Relaxed structures: NiCu3

Biaxial strain was applied to NiCu3 in the (0001) plane. Positive strain is tensile. Indices refer to the conventional cell of the ordered crystal (R-3m). On the cubic axes of the simpler crystal in which Ni and Cu aren't told apart, (0001) is of the type {111}. The atoms and the rest of the lattice relaxed, so that the only stress is the imposed one.

NiCu3 (R-3m), -1% biaxial strain in the (0001) plane, relaxed in PBE (Quantum ESPRESSO) (doubtful):
{"group": "R-3m", "cell": {"a": 2.509, "c": 25.132}, "sites": [["Cu", "3a", 0, 0, 0], ["Cu", "6c", 0, 0, 0.2488], ["Ni", "3b", 0, 0, 0.5]]}

NiCu3 (R-3m), -0.5% biaxial strain in the (0001) plane, relaxed in PBE (Quantum ESPRESSO) (doubtful):
{"group": "R-3m", "cell": {"a": 2.522, "c": 25.048}, "sites": [["Cu", "3a", 0, 0, 0], ["Cu", "6c", 0, 0, 0.2488], ["Ni", "3b", 0, 0, 0.5]]}

NiCu3 (R-3m), +0.5% biaxial strain in the (0001) plane, relaxed in PBE (Quantum ESPRESSO) (doubtful):
{"group": "R-3m", "cell": {"a": 2.547, "c": 24.852}, "sites": [["Cu", "3a", 0, 0, 0], ["Cu", "6c", 0, 0, 0.2489], ["Ni", "3b", 0, 0, 0.5]]}

NiCu3 (R-3m), +1% biaxial strain in the (0001) plane, relaxed in PBE (Quantum ESPRESSO) (doubtful):
{"group": "R-3m", "cell": {"a": 2.56, "c": 24.787}, "sites": [["Cu", "3a", 0, 0, 0], ["Cu", "6c", 0, 0, 0.2489], ["Ni", "3b", 0, 0, 0.5]]}

NiCu3 (R-3m), +1% biaxial strain in the (0001) plane, other dimensions held, relaxed in PBE (Quantum ESPRESSO) (doubtful):
{"group": "R-3m", "cell": {"a": 2.56, "c": 24.968}, "sites": [["Cu", "3a", 0, 0, 0], ["Cu", "6c", 0, 0, 0.2488], ["Ni", "3b", 0, 0, 0.5]]}
